Relaxed structures: LaBiTe

In LaBiTe, one Te atom in 8 was replaced by P, Se or I. All runs used one cell of 24 atoms, in which the atoms and the lattice relaxed.

LaBiTe (P4/nmm), relaxed in r2SCAN (our DFT code):
{"group": "P4/nmm", "origin": 2, "cell": {"a": 4.503, "c": 9.774}, "sites": [["Bi", "2a", 0.25, 0.75, 0], ["La", "2c", 0.25, 0.25, 0.2865], ["Te", "2c", 0.25, 0.25, 0.6286]]}

LaBiTe (P4/nmm), relaxed in PBEsol (our DFT code):
{"group": "P4/nmm", "origin": 2, "cell": {"a": 4.461, "c": 9.47}, "sites": [["Bi", "2a", 0.25, 0.75, 0], ["La", "2c", 0.25, 0.25, 0.2854], ["Te", "2c", 0.25, 0.25, 0.6321]]}

LaBiTe (P4/nmm), relaxed in LDA (CP2K):
{"group": "P4/nmm", "origin": 2, "cell": {"a": 4.436, "c": 9.48}, "sites": [["Bi", "2a", 0.25, 0.75, 0], ["La", "2c", 0.25, 0.25, 0.2832], ["Te", "2c", 0.25, 0.25, 0.6294]]}

P substituting for Te in LaBiTe (P4/nmm), 1 in 8, relaxed in r2SCAN (our DFT code):
{"group": "I4mm", "cell": {"a": 8.99, "c": 19.268}, "sites": [["Bi", "8d", 0, 0.249, 0.0003], ["Bi", "8d", 0, 0.25, 0.4999], ["La", "2a", 0, 0, 0.1559], ["La", "2a", 0, 0, 0.6451], ["La", "4b", 0, 0.5, 0.1418], ["La", "8c", 0.2387, 0.2387, 0.3539], ["P", "2a", 0, 0, 0.319], ["Te", "2a", 0, 0, 0.8173], ["Te", "4b", 0, 0.5, 0.3139], ["Te", "8c", 0.2491, 0.2491, 0.6837]]}

P substituting for Te in LaBiTe (P4/nmm), 1 in 8, relaxed in PBEsol (our DFT code):
{"group": "I4mm", "cell": {"a": 8.891, "c": 18.729}, "sites": [["Bi", "8d", 0, 0.2489, 0.0001], ["Bi", "8d", 0, 0.2498, 0.5], ["La", "2a", 0, 0, 0.1557], ["La", "2a", 0, 0, 0.6451], ["La", "4b", 0, 0.5, 0.1423], ["La", "8c", 0.2392, 0.2392, 0.3539], ["P", "2a", 0, 0, 0.3204], ["Te", "2a", 0, 0, 0.819], ["Te", "4b", 0, 0.5, 0.3158], ["Te", "8c", 0.2489, 0.2489, 0.6819]]}

P substituting for Te in LaBiTe (P4/nmm), 1 in 8, relaxed in LDA (CP2K):
{"group": "I4mm", "cell": {"a": 8.839, "c": 18.789}, "sites": [["Bi", "8d", 0, 0.2488, 0.0001], ["Bi", "8d", 0, 0.2498, 0.5], ["La", "2a", 0, 0, 0.1535], ["La", "2a", 0, 0, 0.644], ["La", "4b", 0, 0.5, 0.1411], ["La", "8c", 0.2394, 0.2394, 0.355], ["P", "2a", 0, 0, 0.3198], ["Te", "2a", 0, 0, 0.8176], ["Te", "4b", 0, 0.5, 0.3142], ["Te", "8c", 0.2491, 0.2491, 0.6836]]}

Se substituting for Te in LaBiTe (P4/nmm), 1 in 8, relaxed in r2SCAN (our DFT code):
{"group": "I4mm", "cell": {"a": 8.975, "c": 19.448}, "sites": [["Bi", "8d", 0, 0.2495, 0.9997], ["Bi", "8d", 0, 0.25, 0.5001], ["La", "2a", 0, 0, 0.1481], ["La", "2a", 0, 0, 0.6446], ["La", "4b", 0, 0.5, 0.1423], ["La", "8c", 0.2445, 0.2445, 0.3555], ["Se", "2a", 0, 0, 0.3155], ["Te", "2a", 0, 0, 0.8159], ["Te", "4b", 0, 0.5, 0.3137], ["Te", "8c", 0.2498, 0.2498, 0.1857]]}

Se substituting for Te in LaBiTe (P4/nmm), 1 in 8, relaxed in PBEsol (our DFT code):
{"group": "I4mm", "cell": {"a": 8.886, "c": 18.897}, "sites": [["Bi", "8d", 0, 0.249, 0.9997], ["Bi", "8d", 0, 0.2493, 0.5002], ["La", "2a", 0, 0, 0.1483], ["La", "2a", 0, 0, 0.6444], ["La", "4b", 0, 0.5, 0.1422], ["La", "8c", 0.2444, 0.2444, 0.3557], ["Se", "2a", 0, 0, 0.3164], ["Te", "2a", 0, 0, 0.8177], ["Te", "4b", 0, 0.5, 0.3153], ["Te", "8c", 0.2497, 0.2497, 0.6839]]}

Se substituting for Te in LaBiTe (P4/nmm), 1 in 8, relaxed in LDA (CP2K):
{"group": "I4mm", "cell": {"a": 8.839, "c": 18.908}, "sites": [["Bi", "8d", 0, 0.2492, 0.9996], ["Bi", "8d", 0, 0.2492, 0.5002], ["La", "2a", 0, 0, 0.1469], ["La", "2a", 0, 0, 0.6432], ["La", "4b", 0, 0.5, 0.141], ["La", "8c", 0.2444, 0.2444, 0.3569], ["Se", "2a", 0, 0, 0.3157], ["Te", "2a", 0, 0, 0.8164], ["Te", "4b", 0, 0.5, 0.314], ["Te", "8c", 0.2498, 0.2498, 0.6853]]}

I substituting for Te in LaBiTe (P4/nmm), 1 in 8, relaxed in r2SCAN (our DFT code):
{"group": "I4mm", "cell": {"a": 9.037, "c": 19.497}, "sites": [["Bi", "8d", 0, 0.2497, 0.4994], ["Bi", "8d", 0, 0.2504, 0.9997], ["I", "2a", 0, 0, 0.3135], ["La", "2a", 0, 0, 0.1369], ["La", "2a", 0, 0, 0.6416], ["La", "4b", 0, 0.5, 0.1428], ["La", "8c", 0.2445, 0.2445, 0.8592], ["Te", "2a", 0, 0, 0.8135], ["Te", "4b", 0, 0.5, 0.3147], ["Te", "8c", 0.2484, 0.2484, 0.1866]]}

I substituting for Te in LaBiTe (P4/nmm), 1 in 8, relaxed in PBEsol (our DFT code):
{"group": "I4mm", "cell": {"a": 8.915, "c": 19.098}, "sites": [["Bi", "8d", 0, 0.2499, 0.4995], ["Bi", "8d", 0, 0.2505, 0.9998], ["I", "2a", 0, 0, 0.3138], ["La", "2a", 0, 0, 0.1379], ["La", "2a", 0, 0, 0.6422], ["La", "4b", 0, 0.5, 0.1429], ["La", "8c", 0.2452, 0.2452, 0.8587], ["Te", "2a", 0, 0, 0.8144], ["Te", "4b", 0, 0.5, 0.3153], ["Te", "8c", 0.2485, 0.2485, 0.1859]]}

I substituting for Te in LaBiTe (P4/nmm), 1 in 8, relaxed in LDA (CP2K):
{"group": "I4mm", "cell": {"a": 8.866, "c": 19.104}, "sites": [["Bi", "8d", 0, 0.2493, 0.4994], ["Bi", "8d", 0, 0.25, 0.9998], ["I", "2a", 0, 0, 0.3133], ["La", "2a", 0, 0, 0.1377], ["La", "2a", 0, 0, 0.6415], ["La", "4b", 0, 0.5, 0.1419], ["La", "8c", 0.2451, 0.2451, 0.8595], ["Te", "2a", 0, 0, 0.8133], ["Te", "4b", 0, 0.5, 0.3142], ["Te", "8c", 0.2486, 0.2486, 0.1869]]}
